Relaxed structures: ZnS

In ZnS, one S atom in 16 (site 1 of 2) was replaced by N, P or As. All runs used one cell of 32 atoms, in which the atoms and the lattice relaxed.

ZnS (P63mc), relaxed in rSCAN (GPAW):
{"group": "P6_3mc", "cell": {"a": 3.799, "c": 12.438}, "sites": [["S", "2a", 0, 0, 0.3128], ["S", "2b", "1/3", "2/3", 0.0624], ["Zn", "2a", 0, 0, 0.4999], ["Zn", "2b", "1/3", "2/3", 0.2499]]}

N substituting for S (site 1 of 2) in ZnS (P63mc), 1 in 16, relaxed in PBEsol (Quantum ESPRESSO):
{"group": "P3m1", "cell": {"a": 7.47, "c": 12.291}, "sites": [["N", "1a", 0, 0, 0.9372], ["S", "1b", "1/3", "2/3", 0.435], ["S", "1c", "2/3", "1/3", 0.1861], ["S", "1c", "2/3", "1/3", 0.6878], ["S", "3d", 0.0051, 0.5026, 0.9399], ["S", "3d", 0.1632, 0.3264, 0.6909], ["S", "3d", 0.1652, 0.3304, 0.1808], ["S", "3d", 0.3326, 0.1663, 0.4371], ["Zn", "1a", 0, 0, 0.7791], ["Zn", "1b", "1/3", "2/3", 0.2433], ["Zn", "1c", "2/3", "1/3", 0.5011], ["Zn", "1c", "2/3", "1/3", 0.9969], ["Zn", "3d", 0.0016, 0.5008, 0.7534], ["Zn", "3d", 0.1432, 0.2863, 0.9898], ["Zn", "3d", 0.1667, 0.3334, 0.5036], ["Zn", "3d", 0.3311, 0.1656, 0.2491]]}

P substituting for S (site 1 of 2) in ZnS (P63mc), 1 in 16, spin-polarized, relaxed in PBEsol (Quantum ESPRESSO):
{"group": "P3m1", "cell": {"a": 7.542, "c": 12.457}, "sites": [["P", "1a", 0, 0, 0.9348], ["S", "1b", "1/3", "2/3", 0.4375], ["S", "1c", "2/3", "1/3", 0.1856], ["S", "1c", "2/3", "1/3", 0.6878], ["S", "3d", 0.0016, 0.5008, 0.9372], ["S", "3d", 0.1668, 0.3337, 0.685], ["S", "3d", 0.1674, 0.3349, 0.1882], ["S", "3d", 0.334, 0.167, 0.4369], ["Zn", "1a", 0, 0, 0.752], ["Zn", "1b", "1/3", "2/3", 0.2524], ["Zn", "1c", "2/3", "1/3", 0.5015], ["Zn", "1c", "2/3", "1/3", 0.9989], ["Zn", "3d", 0.0019, 0.5009, 0.7498], ["Zn", "3d", 0.1646, 0.3291, 0.0025], ["Zn", "3d", 0.1667, 0.3334, 0.4998], ["Zn", "3d", 0.334, 0.167, 0.2505]]}

As substituting for S (site 1 of 2) in ZnS (P63mc), 1 in 16, spin-polarized, relaxed in PBEsol (Quantum ESPRESSO):
{"group": "P3m1", "cell": {"a": 7.561, "c": 12.502}, "sites": [["As", "1a", 0, 0, 0.9334], ["S", "1b", "1/3", "2/3", 0.4379], ["S", "1c", "2/3", "1/3", 0.1856], ["S", "1c", "2/3", "1/3", 0.6879], ["S", "3d", 0.0008, 0.5004, 0.9367], ["S", "3d", 0.1678, 0.3356, 0.6835], ["S", "3d", 0.1678, 0.3356, 0.19], ["S", "3d", 0.3343, 0.1672, 0.437], ["Zn", "1a", 0, 0, 0.7445], ["Zn", "1b", "1/3", "2/3", 0.2542], ["Zn", "1c", "2/3", "1/3", 0.5018], ["Zn", "1c", "2/3", "1/3", 0.9995], ["Zn", "3d", 0.002, 0.501, 0.7492], ["Zn", "3d", 0.1668, 0.3337, 0.4989], ["Zn", "3d", 0.1696, 0.3391, 0.0055], ["Zn", "3d", 0.3346, 0.1673, 0.2509]]}

As substituting for S (site 1 of 2) in ZnS (P63mc), 1 in 16, spin-polarized, relaxed in rSCAN (GPAW):
{"group": "P3m1", "cell": {"a": 7.597, "c": 12.557}, "sites": [["As", "1a", 0, 0, 0.9337], ["S", "1b", "1/3", "2/3", 0.4378], ["S", "1c", "2/3", "1/3", 0.1858], ["S", "1c", "2/3", "1/3", 0.6878], ["S", "3d", 0.0008, 0.5004, 0.9368], ["S", "3d", 0.1677, 0.3354, 0.6836], ["S", "3d", 0.1678, 0.3356, 0.19], ["S", "3d", 0.3342, 0.1671, 0.437], ["Zn", "1a", 0, 0, 0.7452], ["Zn", "1b", "1/3", "2/3", 0.2541], ["Zn", "1c", "2/3", "1/3", 0.5015], ["Zn", "1c", "2/3", "1/3", 0.9997], ["Zn", "3d", 0.0019, 0.501, 0.7489], ["Zn", "3d", 0.1668, 0.3337, 0.499], ["Zn", "3d", 0.1696, 0.3392, 0.0053], ["Zn", "3d", 0.3345, 0.1673, 0.2509]]}
